Tetragonal LaCuCoSn2 from first principles

The starting structure is that of CeCu2Sn2 (P4/nmm), with the Cu on one of its sites replaced by Co, and Ce replaced by La.

Method
VASP relaxed the atoms and the lattice in PBE, with PBE PAW potentials (Co, Cu, Sn_d, La), a 520 eV cutoff, Gaussian smearing of 0.1 eV and 6×6×3 k-points along the computed cell's own vectors. The spins are collinear and spin–orbit coupling is left out, so no moment has an orbital part. An atom's moment is the part within a sphere round it, so the atoms' moments needn't add up to the cell's.

Computing times, on virtual CPUs of a shared Intel Xeon server
Method | k-points | Work | Runs | Total CPU time
PBE (VASP) | 6×6×3 | 1 cell of 10 atoms, relaxed | 6 | 6.1 h
A total includes any relaxation, mostly from another method's geometry, and further runs for band edges, spin states, other properties or references, whose cells and meshes can differ.

The PBE formation energy is against the pure elements, each relaxed by the same method, and has no fitted corrections. In a test on known compounds, such values lay typically 0.05 eV per atom from measured enthalpies, and over 0.18 in one case of ten. It doesn't show whether the crystal is stable against other compounds.

Structure
The crystal is tetragonal (P4/nmm). Its 10-atom cell in extended XYZ format, in Å:
10
Lattice="4.5326 0 0 0 4.5326 0 0 0 10.2786" pbc="T T T"
Co 0 2.266 6.37
Co 2.266 0 3.909
Cu 0 0 0
Cu 2.266 2.266 0
Sn 0 0 5.139
Sn 2.266 2.266 5.139
Sn 0 2.266 8.859
Sn 2.266 0 1.42
La 0 2.266 2.517
La 2.266 0 7.761

Spin moments in μB, in the same order of atoms:
PBE: 0.00 0.00 0.00 0.00 0.00 0.00 0.00 0.00 0.00 0.00

Results
Property | Method and value
Net spin moment of the 10-atom cell | PBE gives 0.00 μB
Formation energy | PBE gives −0.424 eV/atom
Volume | PBE gives 21.12 Å³ per atom

In PBE the state given has no atom with a moment of 0.1 μB or more, and no gap or one of under 0.1 eV. Its spins started with sizes of 2.5 μB on Co. The crystal was first relaxed from a start with parallel spins, and two other patterns of signs were then tried at that geometry. Both ended with much the same moments as the first. An order that wasn't tried may lie lower. The relaxation kept the symmetry of the atoms and their starting spins. Any distortions of under 0.02 Å were then averaged out.